Relaxed structures: Cs2PbSiO4

In Cs2PbSiO4, every Pb atom was replaced by Sr or Sn. Each began in the structure of Cs2PbSiO4, and the atoms and the lattice relaxed within its symmetry.

Cs2SnSiO4 (P-3m1), held on the lattice of Cs2PbSiO4, relaxed in PBEsol (GPAW):
{"group": "P-3m1", "cell": {"a": 3.401, "c": 13.487}, "sites": [["Cs", "2d", "1/3", "2/3", 0.264], ["O", "2d", "1/3", "2/3", 0.5644], ["O", "2d", "1/3", "2/3", 0.9168], ["Si", "1b", 0, 0, 0.5], ["Sn", "1a", 0, 0, 0]]}
